Relaxed structures: HfGeO4

Films of HfGeO4 with (001) faces were cut to different thicknesses. Each has the bulk's composition, and bare surfaces. The in-plane lattice was held at the bulk's, and all atoms relaxed.

The (001) surface of HfGeO4 (I41/a), 5.3 Å film, relaxed in PBE (VASP):
12
Lattice="4.8882 0.0001 0 -0.0001 4.8882 0 0 0 17.3849" pbc="T T F"
O 1.386 1.286 6.497
O 3.502 3.602 6.497
Ge 2.444 0 7.184
Hf 0 2.444 7.49
O 3.735 0.874 8.117
O 1.153 4.015 8.117
O 1.153 1.571 9.268
O 3.735 3.318 9.268
Hf 0 0 9.894
Ge 2.444 2.444 10.201
O 3.502 1.158 10.888
O 1.386 3.73 10.888

The (001) surface of HfGeO4 (I41/a), 7.9 Å film, relaxed in PBE (VASP):
18
Lattice="4.8882 0.0001 0 -0.0001 4.8882 0 0 0 20.033" pbc="T T F"
O 1.375 1.263 6.47
O 3.513 3.625 6.47
Ge 2.444 0 7.178
Hf 0 2.444 7.455
O 3.698 0.9 8.14
O 1.19 3.988 8.14
O 1.087 1.587 9.208
O 3.801 3.301 9.208
Hf 0 0 10.017
Ge 2.444 2.444 10.017
O 3.301 1.087 10.825
O 1.587 3.801 10.825
O 0.9 1.19 11.893
O 3.988 3.698 11.893
Hf 2.444 0 12.579
Ge 0 2.444 12.855
O 3.625 1.375 13.563
O 1.263 3.513 13.563

The (001) surface of HfGeO4 (I41/a), 10.6 Å film, relaxed in PBE (VASP):
24
Lattice="4.8882 0.0001 0 -0.0001 4.8882 0 0 0 22.6812" pbc="T T F"
O 1.372 1.258 6.463
O 3.516 3.63 6.463
Ge 2.444 0 7.176
Hf 0 2.444 7.449
O 3.693 0.904 8.144
O 1.195 3.984 8.144
O 1.089 1.587 9.191
O 3.799 3.301 9.191
Hf 0 0 10.016
Ge 2.444 2.444 9.995
O 3.297 1.114 10.855
O 1.591 3.774 10.855
O 0.853 1.114 11.827
O 4.035 3.774 11.827
Hf 2.444 0 12.665
Ge 0 2.444 12.686
O 3.533 1.587 13.49
O 1.355 3.301 13.49
O 1.249 0.904 14.537
O 3.639 3.985 14.537
Hf 2.444 2.444 15.233
Ge 0 0 15.505
O 3.816 1.258 16.218
O 1.072 3.63 16.218
